Relaxed structures: Ru2Al3

In Ru2Al3, every Al atom was replaced by Si, Cu or Ga. Each began in the structure of Ru2Al3, and the atoms and the lattice relaxed within its symmetry.

Ru2Al3 (I4/mmm), relaxed in rev-vdW-DF2 (VASP):
{"group": "I4/mmm", "cell": {"a": 3.089, "c": 14.311}, "sites": [["Al", "2a", 0, 0, 0], ["Al", "4e", 0, 0, 0.194], ["Ru", "4e", 0, 0, 0.3943]]}

Ru2Si3 (I4/mmm), spin-polarized, unstable to distortion according to a learned potential, relaxed in rev-vdW-DF2 (VASP):
{"group": "I4/mmm", "cell": {"a": 3.125, "c": 13.376}, "sites": [["Ru", "4e", 0, 0, 0.388], ["Si", "2a", 0, 0, 0], ["Si", "4e", 0, 0, 0.1979]]}

Ru2Cu3 (I4/mmm), relaxed in rev-vdW-DF2 (VASP):
{"group": "I4/mmm", "cell": {"a": 2.548, "c": 19.465}, "sites": [["Cu", "2a", 0, 0, 0], ["Cu", "4e", 0, 0, 0.203], ["Ru", "4e", 0, 0, 0.3978]]}

Ru2Cu3 (I4/mmm), relaxed in HSE06 (our DFT code):
{"group": "I4/mmm", "cell": {"a": 2.519, "c": 19.81}, "sites": [["Cu", "2a", 0, 0, 0], ["Cu", "4e", 0, 0, 0.2025], ["Ru", "4e", 0, 0, 0.3982]]}

Ru2Ga3 (I4/mmm), relaxed in rev-vdW-DF2 (VASP):
{"group": "I4/mmm", "cell": {"a": 3.123, "c": 14.323}, "sites": [["Ga", "2a", 0, 0, 0], ["Ga", "4e", 0, 0, 0.1962], ["Ru", "4e", 0, 0, 0.3954]]}

Ru2Ga3 (I4/mmm), relaxed in r2SCAN+SOC (our DFT code):
{"group": "I4/mmm", "cell": {"a": 3.111, "c": 14.238}, "sites": [["Ga", "2a", 0, 0, 0], ["Ga", "4e", 0, 0, 0.1964], ["Ru", "4e", 0, 0, 0.3948]]}

Ru2Si3 (I4/mmm), held on the lattice of Ru2Al3, relaxed in r2SCAN (our DFT code):
{"group": "I4/mmm", "cell": {"a": 3.075, "c": 14.296}, "sites": [["Ru", "4e", 0, 0, 0.3798], ["Si", "2a", 0, 0, 0], ["Si", "4e", 0, 0, 0.1994]]}

Ru2Si3 (I4/mmm), held on the lattice of Ru2Al3, relaxed in PBEsol (our DFT code):
{"group": "I4/mmm", "cell": {"a": 3.072, "c": 14.269}, "sites": [["Ru", "4e", 0, 0, 0.381], ["Si", "2a", 0, 0, 0], ["Si", "4e", 0, 0, 0.199]]}

Ru2Si3 (I4/mmm), held on the lattice of Ru2Al3, relaxed in rev-vdW-DF2 (VASP):
{"group": "I4/mmm", "cell": {"a": 3.089, "c": 14.311}, "sites": [["Ru", "4e", 0, 0, 0.3805], ["Si", "2a", 0, 0, 0], ["Si", "4e", 0, 0, 0.199]]}

Ru2Si3 (I4/mmm), held on the lattice of Ru2Al3, relaxed in HSE06 (our DFT code):
{"group": "I4/mmm", "cell": {"a": 3.065, "c": 14.282}, "sites": [["Ru", "4e", 0, 0, 0.3781], ["Si", "2a", 0, 0, 0], ["Si", "4e", 0, 0, 0.1993]]}
